Relaxed structures: InCuGa2O4

One point defect at a time was put into InCuGa2O4: O vacancy (next to 3 Ga and 1 In); Cu-on-Ga antisite. The perfect cell has 32 atoms. Its lattice was held, and the atoms relaxed.

A neutral O vacancy (next to 3 Ga and 1 In) in InCuGa2O4 (P-6m2), 32-atom cell, relaxed in PBEsol (VASP):
{"group": "P3m1", "cell": {"a": 5.971, "c": 12.251}, "sites": [["Cu", "1c", "2/3", "1/3", 0.5023], ["Cu", "3d", 0.1632, 0.3265, 0.498], ["Ga", "1b", "1/3", "2/3", 0.2628], ["Ga", "1b", "1/3", "2/3", 0.7287], ["Ga", "3d", 0.3293, 0.1647, 0.7339], ["Ga", "3d", 0.3394, 0.1697, 0.2678], ["In", "1a", 0, 0, 0.0425], ["In", "3d", 0.5, 0, 0.9942], ["O", "1a", 0, 0, 0.8159], ["O", "1c", "2/3", "1/3", 0.3515], ["O", "1c", "2/3", "1/3", 0.6515], ["O", "3d", 0.0024, 0.5012, 0.8135], ["O", "3d", 0.1636, 0.3273, 0.3464], ["O", "3d", 0.1666, 0.3333, 0.6477], ["O", "3d", 0.5007, 0.0015, 0.1853]]}

A neutral Cu-on-Ga antisite in InCuGa2O4 (P-6m2), 32-atom cell, spin-polarized, relaxed in PBEsol (VASP):
{"group": "P3m1", "cell": {"a": 5.971, "c": 12.251}, "sites": [["Cu", "1a", 0, 0, 0.7328], ["Cu", "1b", "1/3", "2/3", 0.5], ["Cu", "3d", 0.3397, 0.1699, 0.5011], ["Ga", "1a", 0, 0, 0.2669], ["Ga", "3d", 0.0002, 0.5001, 0.2667], ["Ga", "3d", 0.0004, 0.5002, 0.7336], ["In", "1c", "2/3", "1/3", 0.9994], ["In", "3d", 0.1663, 0.3326, 0.9976], ["O", "1b", "1/3", "2/3", 0.3498], ["O", "1b", "1/3", "2/3", 0.6493], ["O", "1c", "2/3", "1/3", 0.1846], ["O", "1c", "2/3", "1/3", 0.8174], ["O", "3d", 0.1666, 0.3331, 0.1842], ["O", "3d", 0.1697, 0.3394, 0.8166], ["O", "3d", 0.3335, 0.1668, 0.3505], ["O", "3d", 0.3396, 0.1698, 0.6497]]}
